Relaxed structures: Mg2ZnO3

In Mg2ZnO3, one Zn atom in 6 was replaced by Al, Cu or Ga. All runs used one cell of 36 atoms, in which the atoms and the lattice relaxed.

Al substituting for Zn in Mg2ZnO3 (P-6m2), 1 in 6, relaxed in r2SCAN (VASP):
{"group": "P31m", "cell": {"a": 6.024, "c": 12.708}, "sites": [["Al", "1a", 0, 0, 0.6686], ["Mg", "1a", 0, 0, 0.9987], ["Mg", "2b", "1/3", "2/3", 0.9991], ["Mg", "3c", 0, 0.3324, 0.4996], ["Mg", "3c", 0, 0.3333, 0.1656], ["Mg", "3c", 0, 0.3343, 0.8339], ["O", "1a", 0, 0, 0.1605], ["O", "1a", 0, 0, 0.5173], ["O", "1a", 0, 0, 0.8258], ["O", "2b", "1/3", "2/3", 0.1611], ["O", "2b", "1/3", "2/3", 0.5066], ["O", "2b", "1/3", "2/3", 0.8331], ["O", "3c", 0, 0.3043, 0.6702], ["O", "3c", 0, 0.3305, 0.3345], ["O", "3c", 0, 0.3318, 0.9964], ["Zn", "1a", 0, 0, 0.3287], ["Zn", "2b", "1/3", "2/3", 0.3317], ["Zn", "2b", "1/3", "2/3", 0.6683]]}

Al substituting for Zn in Mg2ZnO3 (P-6m2), 1 in 6, relaxed in PBE (VASP):
{"group": "P31m", "cell": {"a": 6.087, "c": 12.917}, "sites": [["Al", "1a", 0, 0, 0.6687], ["Mg", "1a", 0, 0, 0.9987], ["Mg", "2b", "1/3", "2/3", 0.9987], ["Mg", "3c", 0, 0.3322, 0.4999], ["Mg", "3c", 0, 0.3337, 0.1651], ["Mg", "3c", 0, 0.3341, 0.8338], ["O", "1a", 0, 0, 0.16], ["O", "1a", 0, 0, 0.5185], ["O", "1a", 0, 0, 0.8257], ["O", "2b", "1/3", "2/3", 0.1605], ["O", "2b", "1/3", "2/3", 0.5075], ["O", "2b", "1/3", "2/3", 0.8332], ["O", "3c", 0, 0.3039, 0.6707], ["O", "3c", 0, 0.3306, 0.3347], ["O", "3c", 0, 0.3317, 0.9961], ["Zn", "1a", 0, 0, 0.3276], ["Zn", "2b", "1/3", "2/3", 0.3315], ["Zn", "2b", "1/3", "2/3", 0.6685]]}

Cu substituting for Zn in Mg2ZnO3 (P-6m2), 1 in 6, spin-polarized, relaxed in r2SCAN (VASP):
{"group": "P31m", "cell": {"a": 6.035, "c": 12.626}, "sites": [["Cu", "1a", 0, 0, 0.6681], ["Mg", "1a", 0, 0, 0.9991], ["Mg", "2b", "1/3", "2/3", 0.9993], ["Mg", "3c", 0, 0.3328, 0.166], ["Mg", "3c", 0, 0.3339, 0.5022], ["Mg", "3c", 0, 0.335, 0.8318], ["O", "1a", 0, 0, 0.1632], ["O", "1a", 0, 0, 0.5086], ["O", "1a", 0, 0, 0.8295], ["O", "2b", "1/3", "2/3", 0.1642], ["O", "2b", "1/3", "2/3", 0.4984], ["O", "2b", "1/3", "2/3", 0.8371], ["O", "3c", 0, 0.3294, 0.3334], ["O", "3c", 0, 0.3315, 0.9992], ["O", "3c", 0, 0.341, 0.6673], ["Zn", "1a", 0, 0, 0.3315], ["Zn", "2b", "1/3", "2/3", 0.3333], ["Zn", "2b", "1/3", "2/3", 0.668]]}

Cu substituting for Zn in Mg2ZnO3 (P-6m2), 1 in 6, spin-polarized, relaxed in PBE (VASP):
{"group": "P31m", "cell": {"a": 6.103, "c": 12.816}, "sites": [["Cu", "1a", 0, 0, 0.3315], ["Mg", "1a", 0, 0, 0.0007], ["Mg", "2b", "1/3", "2/3", 0.0009], ["Mg", "3c", 0, 0.6651, 0.1683], ["Mg", "3c", 0, 0.6661, 0.4974], ["Mg", "3c", 0, 0.6671, 0.8342], ["O", "1a", 0, 0, 0.1702], ["O", "1a", 0, 0, 0.4908], ["O", "1a", 0, 0, 0.8373], ["O", "2b", "1/3", "2/3", 0.1624], ["O", "2b", "1/3", "2/3", 0.5019], ["O", "2b", "1/3", "2/3", 0.8362], ["O", "3c", 0, 0.6583, 0.3324], ["O", "3c", 0, 0.6687, 0.0008], ["O", "3c", 0, 0.671, 0.6668], ["Zn", "1a", 0, 0, 0.6693], ["Zn", "2b", "1/3", "2/3", 0.3316], ["Zn", "2b", "1/3", "2/3", 0.6671]]}

Ga substituting for Zn in Mg2ZnO3 (P-6m2), 1 in 6, relaxed in r2SCAN (VASP):
{"group": "P31m", "cell": {"a": 6.036, "c": 12.757}, "sites": [["Ga", "1a", 0, 0, 0.6677], ["Mg", "1a", 0, 0, 0.0004], ["Mg", "2b", "1/3", "2/3", 0.0003], ["Mg", "3c", 0, 0.3334, 0.1658], ["Mg", "3c", 0, 0.335, 0.4976], ["Mg", "3c", 0, 0.3356, 0.8357], ["O", "1a", 0, 0, 0.1618], ["O", "1a", 0, 0, 0.5089], ["O", "1a", 0, 0, 0.8314], ["O", "2b", "1/3", "2/3", 0.1622], ["O", "2b", "1/3", "2/3", 0.5032], ["O", "2b", "1/3", "2/3", 0.8356], ["O", "3c", 0, 0.3182, 0.6694], ["O", "3c", 0, 0.3315, 0.333], ["O", "3c", 0, 0.3323, 0.9986], ["Zn", "1a", 0, 0, 0.3289], ["Zn", "2b", "1/3", "2/3", 0.3309], ["Zn", "2b", "1/3", "2/3", 0.668]]}

Ga substituting for Zn in Mg2ZnO3 (P-6m2), 1 in 6, relaxed in PBE (VASP):
{"group": "P31m", "cell": {"a": 6.1, "c": 12.965}, "sites": [["Ga", "1a", 0, 0, 0.6681], ["Mg", "1a", 0, 0, 0.0003], ["Mg", "2b", "1/3", "2/3", 0.0001], ["Mg", "3c", 0, 0.3336, 0.1653], ["Mg", "3c", 0, 0.3348, 0.4976], ["Mg", "3c", 0, 0.3356, 0.8358], ["O", "1a", 0, 0, 0.1613], ["O", "1a", 0, 0, 0.5096], ["O", "1a", 0, 0, 0.832], ["O", "2b", "1/3", "2/3", 0.1617], ["O", "2b", "1/3", "2/3", 0.5036], ["O", "2b", "1/3", "2/3", 0.836], ["O", "3c", 0, 0.3181, 0.6699], ["O", "3c", 0, 0.3315, 0.3331], ["O", "3c", 0, 0.3322, 0.9985], ["Zn", "1a", 0, 0, 0.3281], ["Zn", "2b", "1/3", "2/3", 0.3305], ["Zn", "2b", "1/3", "2/3", 0.6682]]}
